HfZrTi2Fe2Ru2 (P-4m2)

HfZrTi2Fe2Ru2 was built from ZrTiMnRu (F-43m) by replacing 50% of the Zr by Hf in an ordered pattern, then replacing Mn by Fe.

We optimised the atoms and lattice with plane-wave PBEsol in our DFT code, keeping the symmetry. For comparison we relaxed it with the machine-learned potential SevenNet-l3i5 and r2SCAN (our DFT code).

Computing times, on virtual CPUs of a shared AMD EPYC server
Method | k-points | One run
PBEsol (our DFT code) | 8×8×6 | 56 s on 1 CPU
r2SCAN (our DFT code) | 8×8×6 | 50 s on 1 CPU
r2SCAN-L (VASP) | 8×8×6 | not given
SevenNet-l3i5 | n/a | under 1 s on 1 CPU
PBEsol+DMFT (w2dynamics) | 10×10×6 | not given
One run is the wall time to compute the 8-atom cell from scratch, at fixed geometry with those k-points, plus any analysis of its bands, orbitals and charges, which differs between methods. DMFT's k-points and times are for primitive cells, which can have fewer atoms, and one run covers its bands and all the iterations of its loop.

The properties listed below are for a state with no moment on Fe. The density of states is a broadened average over interpolated bands, and can be 20% or more from the value at the Fermi level itself.

Property | PBEsol | SevenNet-l3i5 | r2SCAN
Formation energy (eV/atom) | −0.498 | −0.531 | −0.420
Volume per atom (Å³) | 14.67 | 15.40 | 15.01
Bulk modulus (GPa) | 203 | 187 | 198
Density of states at E_F (states/eV per atom) | 0.31 | n/a | 0.23
Shear modulus (GPa) | 89 | 34 | 97
Debye temperature from elasticity (K) | 414 | 263 | 432
Highest phonon at Γ (cm⁻¹) | 320 | 265 | 327

It has no band gap in PBEsol, and the states at the Fermi level are mainly Fe d and Ti d. The hybrid HSE03 in our DFT code has no result, as its electronic state failed the program's own checks. Dynamical mean-field theory (PBEsol+DMFT in w2dynamics; U = 6.6 eV and J = 0.82 eV on Fe d; U = 4.7 eV and J = 0.62 eV on Ru d; U = 3.7 eV and J = 0.57 eV on Ti d) describes the paramagnet at 600 K. Such results depend on U and J. The paramagnet is a Fermi liquid. It has a mass enhancement of 1.3 and no large unscreened d moment.

At 0 K, PBEsol finds no imaginary vibration at the zone centre.

The crystal is tetragonal, P-4m2 (No. 115), with a = 4.360 Å, c = 6.173 Å. Its sites are Ti 1d (0, 0, 1/2), 1b (1/2, 1/2, 0); Fe 2g (0, 1/2, 0.249); Hf 1a (0, 0, 0); Zr 1c (1/2, 1/2, 1/2); Ru 2g (1/2, 0, 0.249).